Cubic EuY2O4 from first principles

The starting structure is Materials Project mp-754557.

VASP relaxed the atoms and the lattice in PBE+U, with PBE PAW potentials (O, Y_sv, Eu), a 520 eV cutoff, Gaussian smearing of 0.05 eV, U = 6 eV on Eu f and 4×4×4 k-points along the computed cell's own vectors. The spins are collinear and spin–orbit coupling is left out, so no moment has an orbital part. An atom's moment is the part within a sphere round it, so the atoms' moments needn't add up to the cell's. In a test, a search of spin orders like the one below ended with antiparallel spins for three in four known antiferromagnets, and with parallel ones for seven in eight ferromagnets.

Computing times, on virtual CPUs of a shared server
Method | k-points | Work | Runs | Total CPU time
PBE+U (VASP) | 4×4×4 | 1 cell of 14 atoms, relaxed | 6 | 4.6 h
A total includes any relaxation, mostly from another method's geometry, and further runs for band edges, spin states, other properties or references, whose cells and meshes can differ.

The PBE+U formation energy is against the pure elements, each relaxed by the same method. It includes the fitted corrections of Wang et al. (2021) that the Materials Project uses: −0.687 eV for each O. In a test on known compounds, such values lay typically 0.05 eV per atom from measured enthalpies, and over 0.18 in one case of ten. It doesn't show whether the crystal is stable against other compounds.

Net spin moment of the 14-atom cell: PBE+U gives 14.00 μB
Formation energy: PBE+U gives −3.752 eV/atom
Volume: PBE+U gives 16.86 Å³ per atom

In PBE+U the state given has parallel spins, and a gap at the computed k-points. Its spins started with sizes of 7 μB on Eu. The crystal was first relaxed from a start with parallel spins, and two other patterns of signs were then tried at that geometry. The first state is the one given. The nearest other had antiparallel spins that cancel, and lay within 1 meV per atom of Eu of it, above or below. So small a difference leaves the true order open. The relaxation kept the symmetry of the atoms and their starting spins. Any distortions of under 0.02 Å were then averaged out.

The crystal is cubic (Fd-3m). Its 14-atom cell in fractional coordinates:
a, b, c = 6.936, 6.936, 6.936 Å; α, β, γ = 60°, 60°, 60°
O 0.8916 0.8916 0.8916
O 0.8916 0.3251 0.8916
O 0.3251 0.8916 0.8916
O 0.3584 0.3584 0.9249
O 0.8916 0.8916 0.3251
O 0.9249 0.3584 0.3584
O 0.3584 0.9249 0.3584
O 0.3584 0.3584 0.3584
Y 0.125 0.125 0.625
Y 0.125 0.625 0.125
Y 0.625 0.125 0.125
Y 0.125 0.125 0.125
Eu 0.75 0.75 0.75
Eu 0.5 0.5 0.5

Spin moments in μB, in the same order of atoms:
PBE+U: −0.02 −0.02 −0.02 −0.02 −0.02 −0.02 −0.02 −0.02 0.00 0.00 0.00 0.00 6.71 6.71